Relaxed structures: Li3Sb

In Li3Sb, a fraction x of the Sb atoms was replaced by Bi. Every composition used one cell of 16 atoms with 4 of these sites, and the atoms and the lattice relaxed.

Li12BiSb3 (Pm-3m), relaxed in LDA (SIESTA):
{"group": "Pm-3m", "cell": {"a": 6.446}, "sites": [["Bi", "1a", 0, 0, 0], ["Li", "1b", 0.5, 0.5, 0.5], ["Li", "3d", 0, 0, 0.5], ["Li", "8g", 0.2521, 0.2521, 0.2521], ["Sb", "3c", 0, 0.5, 0.5]]}

Li6BiSb (P4/mmm), relaxed in r2SCAN (VASP):
{"group": "P4/mmm", "cell": {"a": 4.674, "c": 6.599}, "sites": [["Bi", "1a", 0, 0, 0], ["Li", "1b", 0, 0, 0.5], ["Li", "1c", 0.5, 0.5, 0], ["Li", "4i", 0, 0.5, 0.2538], ["Sb", "1d", 0.5, 0.5, 0.5]]}

Li12Bi3Sb (Pm-3m), relaxed in LDA (SIESTA):
{"group": "Pm-3m", "cell": {"a": 6.529}, "sites": [["Bi", "3d", 0, 0, 0.5], ["Li", "1a", 0, 0, 0], ["Li", "3c", 0, 0.5, 0.5], ["Li", "8g", 0.2524, 0.2524, 0.2524], ["Sb", "1b", 0.5, 0.5, 0.5]]}

Li3Bi (Fm-3m), relaxed in r2SCAN (VASP):
{"group": "Fm-3m", "cell": {"a": 6.687}, "sites": [["Bi", "4a", 0, 0, 0], ["Li", "4b", 0, 0, 0.5], ["Li", "8c", 0.25, 0.25, 0.25]]}
